Computed properties of W3Ir2Ag (P4/mmm)

W3Ir2Ag was derived from W3Ir2Rh (P4/mmm) by replacing Rh by Ag.

We optimised the atoms and lattice with plane-wave r2SCAN in our DFT code, keeping the symmetry. For comparison we relaxed it with the hybrid HSE06 (our DFT code), PBEsol (our DFT code) and the machine-learned potential MACE-MPA-0.

Computing times, on virtual CPUs of a shared AMD EPYC server
Method | k-points | One run
r2SCAN (our DFT code) | 14×14×3 | 45 s on 1 CPU
r2SCAN (VASP) | 14×14×3 | not given
PBEsol (our DFT code) | 14×14×3 | 24 s on 1 CPU
SCAN+rVV10 (VASP) | 14×14×3 | not given
r2SCAN+rVV10 (our DFT code) | 14×14×3 | 30 s on 1 CPU
HSE06 (our DFT code) | 11×11×3 | 38 s on 4 CPUs
MACE-MPA-0 | n/a | under 1 s on 1 CPU
One run is the wall time to compute the 6-atom cell from scratch, at fixed geometry with those k-points, plus any analysis of its bands, orbitals and charges, which differs between methods.

HSE06 tends to make a metal's bands too wide and its moments too large, so a GGA is often nearer to measurement. The density of states is a broadened average over interpolated bands, and can be 20% or more from the value at the Fermi level itself.

data_W3Ir2Ag
_symmetry_space_group_name_H-M 'P4/mmm'
_symmetry_Int_Tables_number 123
_cell_length_a 2.747
_cell_length_b 2.747
_cell_length_c 12.217
_cell_angle_alpha 90
_cell_angle_beta 90
_cell_angle_gamma 90
loop_
_atom_site_label
_atom_site_fract_x
_atom_site_fract_y
_atom_site_fract_z
Ag1 0.5 0.5 0.5
W1 0 0 0
W2 0 0 0.3197
Ir1 0.5 0.5 0.1611

Property | r2SCAN | HSE06 | PBEsol | MACE-MPA-0
Formation energy (eV/atom) | 0.086 | 0.085 | 0.044 | 0.081
Volume per atom (Å³) | 15.37 | 15.25 | 15.14 | 15.52
Bulk modulus (GPa) | 283 | 290 | 293 | 270
Density of states at E_F (states/eV per atom) | 0.65 | 0.54 | 0.68 | n/a
Shear modulus (GPa) | 142 | 143 | 148 | 120
Debye temperature from elasticity (K) | 367 | 368 | 373 | 339
Highest phonon at Γ (cm⁻¹) | n/a | n/a | 198 | 166

It has no band gap in r2SCAN. It has none in HSE06 either.

At 0 K, PBEsol finds no imaginary vibration at the zone centre. In r2SCAN it is unstable against its elements.